CoNi4Pd5 (P-6m2)

CoNi4Pd5 was built from CoNi4Cu5 (P-6m2; itself made from NiCu by substitution) by replacing Cu by Pd.

VASP relaxed the cell in PBEsol, with PBE PAW potentials (Co, Ni, Pd), a 500 eV cutoff, Gaussian smearing of 0.1 eV. That geometry also served for PBE (Quantum ESPRESSO). A copy was also relaxed with the machine-learned potential PET-OMat-S.

Computing times, on virtual CPUs of a shared server
Method | k-points | One run
PBEsol (VASP) | 14×14×2 | not given
PBE (Quantum ESPRESSO) | 14×14×2 | 29 min on 8 CPUs
PET-OMat-S | n/a | under 1 s on 1 CPU
One run is the wall time to compute the 10-atom cell from scratch, at fixed geometry with those k-points, plus any analysis of its bands, orbitals and charges, which differs between methods.

The density of states is a broadened average over interpolated bands, and can be 20% or more from the value at the Fermi level itself. The spins were started parallel, and another order may lie lower. A review of the runs doubts the spin moment per atom, density of states, formation energy and volume per atom from PBE (Quantum ESPRESSO), as the run may have ended in a false, metastable or unconverged electronic or spin state.

Hexagonal, P-6m2 (No. 187), with a = 2.653 Å, c = 20.908 Å
Co 1f (2/3, 1/3, 1/2)
Ni 2i (2/3, 1/3, 0.3000), 2i (2/3, 1/3, 0.1000)
Pd 2g (0, 0, 0.2000), 1a (0, 0, 0), 2g (0, 0, 0.4007)

At 0 K, PET-OMat-S finds no imaginary vibration at the zone centre. In PBEsol it is unstable against its elements.

Property | PBEsol | PET-OMat-S | PBE
Formation energy (eV/atom) | 0.098 | 0.084 | n/a
Spin moment per atom (μB) | 0.62 | n/a | 0.19
Volume per atom (Å³) | 12.75 | 13.32 | n/a
Bulk modulus (GPa) | n/a | 177 | n/a
Density of states at E_F (states/eV per atom) | 1.71 | n/a | 2.63

It has no band gap in PBEsol, and the states at the Fermi level are mainly Ni d and Pd d. In Quantum ESPRESSO, PBEsol converged to another spin state.